Relaxed structures: GaAl2AsSb2

Hydrostatic pressure was applied to GaAl2AsSb2. The atoms and the lattice relaxed at each pressure.

GaAl2AsSb2 (Imm2), at 6 GPa, relaxed in PBE (CP2K):
{"group": "Imm2", "cell": {"a": 4.175, "b": 12.497, "c": 5.879}, "sites": [["Al", "4d", 0, 0.1567, 0.9887], ["As", "2a", 0, 0, 0.7478], ["Ga", "2b", 0, 0.5, 0.0219], ["Sb", "4d", 0, 0.3342, 0.7515]]}
